Computed properties of V2Co5Ni (I4/mmm)

V2Co5Ni was built from VCo3 (Pm-3m) by replacing 16.7% of the Co by Ni in an ordered pattern.

Method
We optimised the atoms and lattice with plane-wave r2SCAN in our DFT code, keeping the symmetry. For comparison we relaxed it with PBEsol (our DFT code) and the machine-learned potential SevenNet-l3i5.

Computing times, on virtual CPUs of a shared Intel Xeon server
Method | k-points | One run
r2SCAN (our DFT code) | 10×10×10 | 3.1 min on 2 CPUs
r2SCAN (VASP) | 10×10×10 | not given
PBEsol (our DFT code) | 10×10×10 | 3.5 min on 1 CPU
r2SCAN (our DFT code, second run) | 10×10×10 | 3.4 min on 1 CPU
RPA@PBEsol (VASP) | n/a | not given
SevenNet-l3i5 | n/a | under 1 s on 1 CPU
PBEsol+DMFT (w2dynamics) | 12×12×12 | not given
One run is the wall time to compute the 8-atom cell from scratch, at fixed geometry with those k-points, plus any analysis of its bands, orbitals and charges, which differs between methods. The RPA's time for a cell covers about twenty starts of its program, on the primitive cell and several k-meshes, which count as one run. DMFT's k-points and times are for primitive cells, which can have fewer atoms, and one run covers its bands and all the iterations of its loop.

r2SCAN tends to overstate a metal's moments. The density of states is a broadened average over interpolated bands, and can be 20% or more from the value at the Fermi level itself. The spins were started parallel, and another order may lie lower.

Structure
data_V2Co5Ni
_symmetry_space_group_name_H-M 'I4/mmm'
_symmetry_Int_Tables_number 139
_cell_length_a 4.961
_cell_length_b 4.961
_cell_length_c 7.047
_cell_angle_alpha 90
_cell_angle_beta 90
_cell_angle_gamma 90
loop_
_atom_site_label
_atom_site_fract_x
_atom_site_fract_y
_atom_site_fract_z
V1 0 0.5 0
Ni1 0 0 0.5
Co1 0 0 0
Co2 0.25 0.25 0.25

Properties
Formation energy (eV/atom): PBEsol gives −0.219, SevenNet-l3i5 gives −0.204
Spin moment per atom (μB): PBEsol gives 0.12
Volume per atom (Å³): PBEsol gives 10.48, SevenNet-l3i5 gives 10.89
Bulk modulus (GPa): PBEsol gives 262, SevenNet-l3i5 gives 232
Density of states within 0.4 eV of E_F (states/eV per atom): PBEsol gives 0.95
Shear modulus (GPa): PBEsol gives 155, SevenNet-l3i5 gives 88
Debye temperature from elasticity (K): PBEsol gives 626, SevenNet-l3i5 gives 478

The hybrid HSE06 in our DFT code has no result, as its electronic state failed the program's own checks. Dynamical mean-field theory (PBEsol+DMFT in w2dynamics; U = 7.3 eV and J = 0.88 eV on Co d; U = 8.5 eV and J = 0.93 eV on Ni d; U = 4.9 eV and J = 0.64 eV on V d) describes the paramagnet at 600 K. Such results depend on U and J. The paramagnet is a Fermi liquid. It has a mass enhancement of 1.6 and no large unscreened d moment.

Stability
At 0 K, SevenNet-l3i5 finds no imaginary vibration in a supercell of 64 atoms. Its r2SCAN energy of mixing from VCo3 and VNi3 in the Pm-3m structure is −53 meV/atom. The RPA's numerical error is about 5 meV per atom in a crystal with a clear gap and 15 in one without (40 in a magnetic metal), or at times three times that, so it doesn't resolve smaller differences. Its formation energies count from magnetic elements whose own energies can be 0.1 to 0.2 eV per atom off. In RPA@PBEsol (VASP), at the r2SCAN geometry and so with some strain energy, this crystal's formation energy from the elements is −0.113 eV/atom, and its energy of mixing from VCo3 and VNi3 in the Pm-3m structure is −20.0 meV/atom.